Orthorhombic Fe3PtPd4 from first principles

This crystal was modelled from Fe3PtNi4 (Pmmm; itself made from NiFe by substitution) by replacing Ni by Pd.

How was it computed?
Structure relaxed by PBEsol in the program VASP. Also run on that structure: SCAN (VASP). Relaxed separately: the machine-learned potential PET-OMat-S.

Computing times, on virtual CPUs of a shared Intel Xeon server
Method | k-points | One run
PBEsol (VASP) | 16×8×6 | 3 min on 16 CPUs
SCAN (VASP) | 16×8×6 | 16 min on 16 CPUs
PET-OMat-S | n/a | under 1 s on 1 CPU
One run is the wall time to compute the 8-atom cell from scratch, at fixed geometry with those k-points, plus any analysis of its bands, orbitals and charges, which differs between methods.

The density of states is a broadened average over interpolated bands, and can be 20% or more from the value at the Fermi level itself. The spins were started parallel, and another order may lie lower.

What does the calculation predict?
Formation energy (eV/atom): PBEsol gives −0.057, PET-OMat-S gives −0.086
Spin moment per atom (μB): PBEsol gives 1.33, SCAN gives 1.39
Volume per atom (Å³): PBEsol gives 13.66, PET-OMat-S gives 14.28
Bulk modulus (GPa): PET-OMat-S gives 142
Density of states at E_F (states/eV per atom): PBEsol gives 0.82, SCAN gives 0.64

It has no band gap in PBEsol, and the states at the Fermi level are mainly Fe d and Pd d. The force field EAM disagrees on the bulk modulus, giving 182 GPa.

What is known of its stability?
At 0 K, PET-OMat-S finds no imaginary vibration in a supercell of 64 atoms.

Where are the atoms?
The crystal is orthorhombic (Pmmm). Its primitive cell in fractional coordinates:
a, b, c = 2.7, 5.356, 7.56 Å; α, β, γ = 90°, 90°, 90°
Fe 0 0 0
Fe 0 0 0.5
Fe 0 0.5 0.5
Pd 0.5 0.2479 0.2599
Pd 0.5 0.2479 0.7401
Pd 0.5 0.7521 0.2599
Pd 0.5 0.7521 0.7401
Pt 0 0.5 0